Relaxed structures: In4Ga2AsSb5

One point defect at a time was put into In4Ga2AsSb5: Sb-on-In antisite (site 1 of 4); In vacancy (site 3 of 4); Ga-on-Sb antisite (site 4 of 5). The perfect cell has 36 atoms. Its lattice was held, and the atoms relaxed.

In4Ga2AsSb5 (P3m1), relaxed in r2SCAN:
{"group": "P3m1", "cell": {"a": 4.472, "c": 22.174}, "sites": [["As", "1c", "2/3", "1/3", 0.8817], ["Ga", "1c", "2/3", "1/3", 0.6788], ["Ga", "1c", "2/3", "1/3", 0.9934], ["In", "1b", "1/3", "2/3", 0.1593], ["In", "1b", "1/3", "2/3", 0.5104], ["In", "1b", "1/3", "2/3", 0.8453], ["In", "1c", "2/3", "1/3", 0.3348], ["Sb", "1b", "1/3", "2/3", 0.0317], ["Sb", "1b", "1/3", "2/3", 0.3827], ["Sb", "1b", "1/3", "2/3", 0.7163], ["Sb", "1c", "2/3", "1/3", 0.2075], ["Sb", "1c", "2/3", "1/3", 0.5581]]}

In4Ga2AsSb5 (P3m1), relaxed in r2SCAN+rVV10:
{"group": "P3m1", "cell": {"a": 4.447, "c": 22.077}, "sites": [["As", "1c", "2/3", "1/3", 0.8815], ["Ga", "1c", "2/3", "1/3", 0.679], ["Ga", "1c", "2/3", "1/3", 0.9934], ["In", "1b", "1/3", "2/3", 0.1591], ["In", "1b", "1/3", "2/3", 0.5103], ["In", "1b", "1/3", "2/3", 0.8453], ["In", "1c", "2/3", "1/3", 0.3346], ["Sb", "1b", "1/3", "2/3", 0.0315], ["Sb", "1b", "1/3", "2/3", 0.3829], ["Sb", "1b", "1/3", "2/3", 0.7164], ["Sb", "1c", "2/3", "1/3", 0.2076], ["Sb", "1c", "2/3", "1/3", 0.5583]]}

A neutral Sb-on-In antisite (site 1 of 4) in In4Ga2AsSb5 (P3m1), 36-atom cell, spin-polarized, relaxed in r2SCAN:
{"group": "P31m", "cell": {"a": 7.745, "c": 22.174}, "sites": [["As", "3c", 0, 0.6631, 0.1208], ["Ga", "3c", 0, 0.6642, 0.0095], ["Ga", "3c", 0, 0.6686, 0.3209], ["In", "1a", 0, 0, 0.1532], ["In", "1a", 0, 0, 0.4894], ["In", "2b", "1/3", "2/3", 0.1577], ["In", "2b", "1/3", "2/3", 0.4866], ["In", "2b", "1/3", "2/3", 0.8426], ["In", "3c", 0, 0.6639, 0.6608], ["Sb", "1a", 0, 0, 0.2825], ["Sb", "1a", 0, 0, 0.617], ["Sb", "1a", 0, 0, 0.8404], ["Sb", "1a", 0, 0, 0.979], ["Sb", "2b", "1/3", "2/3", 0.2854], ["Sb", "2b", "1/3", "2/3", 0.6141], ["Sb", "2b", "1/3", "2/3", 0.9701], ["Sb", "3c", 0, 0.6578, 0.7884], ["Sb", "3c", 0, 0.6685, 0.4414]]}

A neutral Sb-on-In antisite (site 1 of 4) in In4Ga2AsSb5 (P3m1), 36-atom cell, spin-polarized, relaxed in PBEsol:
{"group": "P31m", "cell": {"a": 7.707, "c": 22.05}, "sites": [["As", "3c", 0, 0.6645, 0.1206], ["Ga", "3c", 0, 0.6636, 0.0088], ["Ga", "3c", 0, 0.668, 0.3204], ["In", "1a", 0, 0, 0.1542], ["In", "1a", 0, 0, 0.4888], ["In", "2b", "1/3", "2/3", 0.1571], ["In", "2b", "1/3", "2/3", 0.4869], ["In", "2b", "1/3", "2/3", 0.8431], ["In", "3c", 0, 0.6649, 0.6612], ["Sb", "1a", 0, 0, 0.2833], ["Sb", "1a", 0, 0, 0.6166], ["Sb", "1a", 0, 0, 0.8406], ["Sb", "1a", 0, 0, 0.9775], ["Sb", "2b", "1/3", "2/3", 0.2853], ["Sb", "2b", "1/3", "2/3", 0.6147], ["Sb", "2b", "1/3", "2/3", 0.9703], ["Sb", "3c", 0, 0.657, 0.7891], ["Sb", "3c", 0, 0.6678, 0.4413]]}

A neutral Sb-on-In antisite (site 1 of 4) in In4Ga2AsSb5 (P3m1), 36-atom cell, spin-polarized, relaxed in r2SCAN+rVV10:
{"group": "P31m", "cell": {"a": 7.703, "c": 22.077}, "sites": [["As", "3c", 0, 0.663, 0.1209], ["Ga", "3c", 0, 0.6639, 0.0095], ["Ga", "3c", 0, 0.6688, 0.3208], ["In", "1a", 0, 0, 0.1531], ["In", "1a", 0, 0, 0.4897], ["In", "2b", "1/3", "2/3", 0.1578], ["In", "2b", "1/3", "2/3", 0.4865], ["In", "2b", "1/3", "2/3", 0.8428], ["In", "3c", 0, 0.6637, 0.6609], ["Sb", "1a", 0, 0, 0.2822], ["Sb", "1a", 0, 0, 0.6171], ["Sb", "1a", 0, 0, 0.8408], ["Sb", "1a", 0, 0, 0.9792], ["Sb", "2b", "1/3", "2/3", 0.2854], ["Sb", "2b", "1/3", "2/3", 0.6138], ["Sb", "2b", "1/3", "2/3", 0.9701], ["Sb", "3c", 0, 0.6578, 0.7883], ["Sb", "3c", 0, 0.6688, 0.4412]]}

A neutral In vacancy (site 3 of 4) in In4Ga2AsSb5 (P3m1), 36-atom cell, relaxed in r2SCAN:
{"group": "P31m", "cell": {"a": 7.745, "c": 22.174}, "sites": [["As", "1a", 0, 0, 0.1187], ["As", "2b", "1/3", "2/3", 0.1169], ["Ga", "1a", 0, 0, 0.006], ["Ga", "1a", 0, 0, 0.3215], ["Ga", "2b", "1/3", "2/3", 0.0041], ["Ga", "2b", "1/3", "2/3", 0.326], ["In", "2b", "1/3", "2/3", 0.6586], ["In", "3c", 0, 0.3169, 0.8361], ["In", "3c", 0, 0.3272, 0.4974], ["In", "3c", 0, 0.3348, 0.1555], ["Sb", "1a", 0, 0, 0.4407], ["Sb", "1a", 0, 0, 0.7741], ["Sb", "2b", "1/3", "2/3", 0.4469], ["Sb", "2b", "1/3", "2/3", 0.7893], ["Sb", "3c", 0, 0.2712, 0.6239], ["Sb", "3c", 0, 0.3319, 0.9653], ["Sb", "3c", 0, 0.3354, 0.2851]]}

A neutral In vacancy (site 3 of 4) in In4Ga2AsSb5 (P3m1), 36-atom cell, relaxed in PBEsol:
{"group": "P31m", "cell": {"a": 7.707, "c": 22.05}, "sites": [["As", "1a", 0, 0, 0.1192], ["As", "2b", "1/3", "2/3", 0.1164], ["Ga", "1a", 0, 0, 0.006], ["Ga", "1a", 0, 0, 0.3205], ["Ga", "2b", "1/3", "2/3", 0.003], ["Ga", "2b", "1/3", "2/3", 0.3274], ["In", "2b", "1/3", "2/3", 0.6573], ["In", "3c", 0, 0.315, 0.835], ["In", "3c", 0, 0.3238, 0.499], ["In", "3c", 0, 0.3357, 0.1556], ["Sb", "1a", 0, 0, 0.44], ["Sb", "1a", 0, 0, 0.7704], ["Sb", "2b", "1/3", "2/3", 0.449], ["Sb", "2b", "1/3", "2/3", 0.7883], ["Sb", "3c", 0, 0.2579, 0.6257], ["Sb", "3c", 0, 0.331, 0.9644], ["Sb", "3c", 0, 0.3365, 0.2856]]}

A neutral In vacancy (site 3 of 4) in In4Ga2AsSb5 (P3m1), 36-atom cell, relaxed in r2SCAN+rVV10:
{"group": "P31m", "cell": {"a": 7.703, "c": 22.077}, "sites": [["As", "1a", 0, 0, 0.1189], ["As", "2b", "1/3", "2/3", 0.1166], ["Ga", "1a", 0, 0, 0.0062], ["Ga", "1a", 0, 0, 0.3211], ["Ga", "2b", "1/3", "2/3", 0.0037], ["Ga", "2b", "1/3", "2/3", 0.3264], ["In", "2b", "1/3", "2/3", 0.6583], ["In", "3c", 0, 0.3158, 0.8358], ["In", "3c", 0, 0.3263, 0.4981], ["In", "3c", 0, 0.3352, 0.1555], ["Sb", "1a", 0, 0, 0.4404], ["Sb", "1a", 0, 0, 0.7724], ["Sb", "2b", "1/3", "2/3", 0.4474], ["Sb", "2b", "1/3", "2/3", 0.789], ["Sb", "3c", 0, 0.2675, 0.6246], ["Sb", "3c", 0, 0.3315, 0.965], ["Sb", "3c", 0, 0.3358, 0.2852]]}

A neutral Ga-on-Sb antisite (site 4 of 5) in In4Ga2AsSb5 (P3m1), 36-atom cell, relaxed in r2SCAN:
{"group": "P31m", "cell": {"a": 7.745, "c": 22.174}, "sites": [["As", "1a", 0, 0, 0.1186], ["As", "2b", "1/3", "2/3", 0.1179], ["Ga", "1a", 0, 0, 0.0071], ["Ga", "1a", 0, 0, 0.3265], ["Ga", "1a", 0, 0, 0.4355], ["Ga", "2b", "1/3", "2/3", 0.0066], ["Ga", "2b", "1/3", "2/3", 0.323], ["In", "1a", 0, 0, 0.6656], ["In", "2b", "1/3", "2/3", 0.664], ["In", "3c", 0, 0.3073, 0.4881], ["In", "3c", 0, 0.334, 0.8404], ["In", "3c", 0, 0.3345, 0.1563], ["Sb", "1a", 0, 0, 0.7927], ["Sb", "2b", "1/3", "2/3", 0.4437], ["Sb", "2b", "1/3", "2/3", 0.7916], ["Sb", "3c", 0, 0.3325, 0.2847], ["Sb", "3c", 0, 0.3325, 0.616], ["Sb", "3c", 0, 0.3333, 0.968]]}

A neutral Ga-on-Sb antisite (site 4 of 5) in In4Ga2AsSb5 (P3m1), 36-atom cell, relaxed in PBEsol:
{"group": "P31m", "cell": {"a": 7.707, "c": 22.05}, "sites": [["As", "1a", 0, 0, 0.1192], ["As", "2b", "1/3", "2/3", 0.1182], ["Ga", "1a", 0, 0, 0.0073], ["Ga", "1a", 0, 0, 0.3245], ["Ga", "1a", 0, 0, 0.434], ["Ga", "2b", "1/3", "2/3", 0.0066], ["Ga", "2b", "1/3", "2/3", 0.3226], ["In", "1a", 0, 0, 0.6658], ["In", "2b", "1/3", "2/3", 0.6642], ["In", "3c", 0, 0.3062, 0.4876], ["In", "3c", 0, 0.334, 0.8415], ["In", "3c", 0, 0.3347, 0.1556], ["Sb", "1a", 0, 0, 0.7929], ["Sb", "2b", "1/3", "2/3", 0.4437], ["Sb", "2b", "1/3", "2/3", 0.7919], ["Sb", "3c", 0, 0.3324, 0.6159], ["Sb", "3c", 0, 0.3328, 0.2843], ["Sb", "3c", 0, 0.3332, 0.969]]}

A neutral Ga-on-Sb antisite (site 4 of 5) in In4Ga2AsSb5 (P3m1), 36-atom cell, relaxed in r2SCAN+rVV10:
{"group": "P31m", "cell": {"a": 7.703, "c": 22.077}, "sites": [["As", "1a", 0, 0, 0.1188], ["As", "2b", "1/3", "2/3", 0.1179], ["Ga", "1a", 0, 0, 0.0071], ["Ga", "1a", 0, 0, 0.3261], ["Ga", "1a", 0, 0, 0.4351], ["Ga", "2b", "1/3", "2/3", 0.0065], ["Ga", "2b", "1/3", "2/3", 0.3231], ["In", "1a", 0, 0, 0.6656], ["In", "2b", "1/3", "2/3", 0.6641], ["In", "3c", 0, 0.3064, 0.4881], ["In", "3c", 0, 0.3339, 0.8406], ["In", "3c", 0, 0.3346, 0.1563], ["Sb", "1a", 0, 0, 0.7926], ["Sb", "2b", "1/3", "2/3", 0.4438], ["Sb", "2b", "1/3", "2/3", 0.7915], ["Sb", "3c", 0, 0.3326, 0.2847], ["Sb", "3c", 0, 0.3326, 0.6158], ["Sb", "3c", 0, 0.3332, 0.9681]]}
